Crystal record: SmCo9Ge4 (I4/mcm)

The starting structure is that of CeNi9Ge4 (I4/mcm), with Ce replaced by Sm, and Ni replaced by Co.

Method
VASP relaxed the atoms and the lattice in PBE, with PBE PAW potentials (Co, Ge_d, Sm_3), a 520 eV cutoff, Gaussian smearing of 0.1 eV and 5×5×5 k-points along the computed cell's own vectors. The spins are collinear and spin–orbit coupling is left out, so no moment has an orbital part. An atom's moment is the part within a sphere round it, so the atoms' moments needn't add up to the cell's. In a test, such moments on V to Ni lay typically 0.2 to 0.4 μB from measured ordered moments.

Computing times, on virtual CPUs of a shared server
Method | k-points | Work | Runs | Total CPU time
PBE (VASP) | 5×5×5 | 1 cell of 28 atoms, relaxed | 2 | 3.5 h
A total includes any relaxation, mostly from another method's geometry, and further runs for band edges, spin states, other properties or references, whose cells and meshes can differ.

The 4f electrons of Sm are frozen in the core, as in Sm³⁺, so no computed moment includes theirs. By Hund's rules the free ion has 0.71 μB, from spin and orbit together, and a crystal's field can lower that. The PBE formation energy is against the pure elements, each relaxed by the same method, and has no fitted corrections. In a test on known compounds, such values lay typically 0.05 eV per atom from measured enthalpies, and over 0.18 in one case of ten. It doesn't show whether the crystal is stable against other compounds.

Results
Net spin moment of the 28-atom cell, without the 4f electrons of Sm: PBE gives 13.63 μB
Formation energy: PBE gives −0.260 eV/atom
Volume: PBE gives 13.07 Å³ per atom

In PBE the state given has parallel spins, and no gap or one of under 0.1 eV. Its spins started with sizes of 2.5 μB on Co. The crystal was relaxed from a start with parallel spins. No other order was tried, so the true one is left open. The relaxation kept the symmetry of the atoms and their starting spins. Any distortions of under 0.02 Å were then averaged out.

Structure
The crystal is tetragonal, I4/mcm (No. 140), with a = 7.873 Å, c = 11.806 Å. These and the sites are of the conventional cell, and the computed one has 28 atoms.

Element | Site | Position | Spin moment in PBE, without the 4f electrons of Sm (μB)
Co | 16l | 0.1245, 0.3755, 0.1774 | 0.42
Co | 16k | 0.0664, 0.1986, 0 | 1.20
Co | 4d | 0, 1/2, 0 | 0.72
Ge | 16l | 0.3280, 0.1720, 0.1260 | −0.04
Sm | 4a | 0, 0, 1/4 | −0.05